Relaxed structures: InScZnO4

A uniaxial stress strained InScZnO4 along [11-20]. Positive strain is tensile. The atoms and the rest of the lattice relaxed, so that the only stress is the imposed one.

InScZnO4 (R3m), -2% uniaxial strain along [11-20], relaxed in LDA (VASP):
{"group": "Cm", "cell": {"a": 5.904, "b": 3.303, "c": 8.961, "beta": 102.94}, "sites": [["In", "2a", 0.4992, 0.5, 0.9989], ["O", "2a", 0.1278, 0, 0.3972], ["O", "2a", 0.2061, 0.5, 0.1139], ["O", "2a", 0.291, 0, 0.8773], ["O", "2a", 0.3838, 0.5, 0.6364], ["Sc", "2a", 0.2137, 0, 0.6394], ["Zn", "2a", 0.2784, 0.5, 0.3369]]}

InScZnO4 (R3m), -1% uniaxial strain along [11-20], relaxed in LDA (VASP):
{"group": "Cm", "cell": {"a": 5.871, "b": 3.337, "c": 8.939, "beta": 102.78}, "sites": [["In", "2a", 0.4994, 0.5, 0.9991], ["O", "2a", 0.1299, 0, 0.3969], ["O", "2a", 0.2053, 0.5, 0.1137], ["O", "2a", 0.2918, 0, 0.8775], ["O", "2a", 0.3813, 0.5, 0.6363], ["Sc", "2a", 0.2135, 0, 0.6395], ["Zn", "2a", 0.2787, 0.5, 0.3371]]}

InScZnO4 (R3m), +1% uniaxial strain along [11-20], relaxed in LDA (VASP):
{"group": "Cm", "cell": {"a": 5.805, "b": 3.404, "c": 8.893, "beta": 102.42}, "sites": [["In", "2a", 0, 0, 0.9994], ["O", "2a", 0.1345, 0, 0.3962], ["O", "2a", 0.2036, 0.5, 0.1133], ["O", "2a", 0.2933, 0, 0.878], ["O", "2a", 0.376, 0.5, 0.636], ["Sc", "2a", 0.2128, 0, 0.6394], ["Zn", "2a", 0.2797, 0.5, 0.3376]]}

InScZnO4 (R3m), +2% uniaxial strain along [11-20], relaxed in LDA (VASP):
{"group": "Cm", "cell": {"a": 5.771, "b": 3.438, "c": 8.87, "beta": 102.24}, "sites": [["In", "2a", 0.0004, 0, 0.9996], ["O", "2a", 0.1369, 0, 0.3959], ["O", "2a", 0.2029, 0.5, 0.1132], ["O", "2a", 0.294, 0, 0.8782], ["O", "2a", 0.3731, 0.5, 0.6358], ["Sc", "2a", 0.2123, 0, 0.6394], ["Zn", "2a", 0.2803, 0.5, 0.3379]]}

InScZnO4 (R3m), +2% uniaxial strain along [11-20], other dimensions held, relaxed in LDA (VASP):
{"group": "Cm", "cell": {"a": 5.838, "b": 3.438, "c": 8.916, "beta": 102.61}, "sites": [["In", "2a", 0.0003, 0, 0.9995], ["O", "2a", 0.135, 0, 0.3961], ["O", "2a", 0.204, 0.5, 0.1129], ["O", "2a", 0.2933, 0, 0.8785], ["O", "2a", 0.3752, 0.5, 0.6359], ["Sc", "2a", 0.2126, 0, 0.6395], ["Zn", "2a", 0.2796, 0.5, 0.3376]]}
